Trigonal Ni3Au2 from first principles

The starting structure is that of Ni (Fm-3m), with 2/5 of the Ni replaced by Au in one ordered arrangement.

We optimised the atoms and lattice with plane-wave PBEsol, keeping the symmetry. For comparison we relaxed it with the machine-learned potential SevenNet-0.

Computing times, on virtual CPUs of a shared Intel Xeon (Granite Rapids) server
Method | k-points | One run
PBEsol | 14×14×14 | 36 s on 16 CPUs
SevenNet-0 | n/a | under 1 s on 1 CPU
One run is the wall time to compute the 5-atom cell from scratch, at fixed geometry with those k-points, plus any analysis of its bands, orbitals and charges, which differs between methods.

The density of states is a broadened average over interpolated bands, and can be 20% or more from the value at the Fermi level itself. Bulk Ni3Au2 was computed with parallel spins. At its relaxed geometry under PBEsol, the lower of two antiparallel starts ends within 15 meV per magnetic atom, so the true order is left open.

{"space_group": "R-3m (No. 166, hexagonal axes)", "abc_angstrom": [2.72, 2.72, 31.28], "angles": [90, 90, 120], "sites": [["Ni", "6c", 0, 0, 0.1954], ["Ni", "3a", 0, 0, 0], ["Au", "6c", 0, 0, 0.4018]]}

At 0 K, SevenNet-0 finds it unstable, with imaginary vibration in a supercell of 80 atoms (down to 31i cm⁻¹). In PBEsol it is unstable against its elements.

Formation energy (eV/atom): PBEsol gives 0.192, SevenNet-0 gives 0.170
Spin moment per atom (μB): PBEsol gives 0.32
Volume per atom (Å³): PBEsol gives 13.36, SevenNet-0 gives 14.35
Bulk modulus (GPa): SevenNet-0 gives 157
Density of states at E_F (states/eV per atom): PBEsol gives 1.35

It has no band gap in PBEsol, and the states at the Fermi level are mainly Ni d.